Computed properties of H2SnWO6 (R-3)

This crystal was modelled from H2TiWO6 (R3; itself made from LiNbO3 by substitution) by replacing Ti by Sn.

The geometry is from PBEsol (VASP, 520 eV cutoff) under symmetry constraints. Values from the machine-learned potential PET-OMAD-S follow a separate relaxation.

Computing times, on virtual CPUs of a shared server
Method | k-points | One run
PBEsol (VASP) | 6×6×6 | 2.7 min on 1 CPU
PET-OMAD-S | n/a | under 1 s on 1 CPU
One run is the wall time to compute the 10-atom cell from scratch, at fixed geometry with those k-points, plus any analysis of its bands, orbitals and charges, which differs between methods.

A machine-learned potential finds that this structure, once disturbed, distorts and gains at least 203 meV per atom. Spin-orbit coupling is left out of the properties listed below, though the crystal holds W.

The crystal is trigonal, R-3 (No. 148, hexagonal axes), with a = 4.659 Å, c = 14.204 Å. Its sites are H 6c (0, 0, 0.2536); O 18f (0.3166, 0.0166, 0.2539); Sn 3b (0, 0, 1/2); W 3a (0, 0, 0). Sn has 6 O at 2.08 Å; H has 3 O at 1.44 Å; W has 6 O at 1.92 Å.

Property | PBEsol | PET-OMAD-S
Band gap (eV) | 2.20 | n/a
Formation energy (eV/atom) | −1.507 | n/a
Volume per atom (Å³) | 8.90 | 8.87
Harmonic-mean electron mass (m_e) | 0.896 | n/a
Harmonic-mean hole mass (m_e) | 1.10 | n/a

In PBEsol the gap is indirect; the valence edge is mainly O p; the conduction edge is mainly W d and O p.

At 0 K, PET-OMAD-S finds it unstable, with imaginary vibration at the zone centre (down to 1367i cm⁻¹).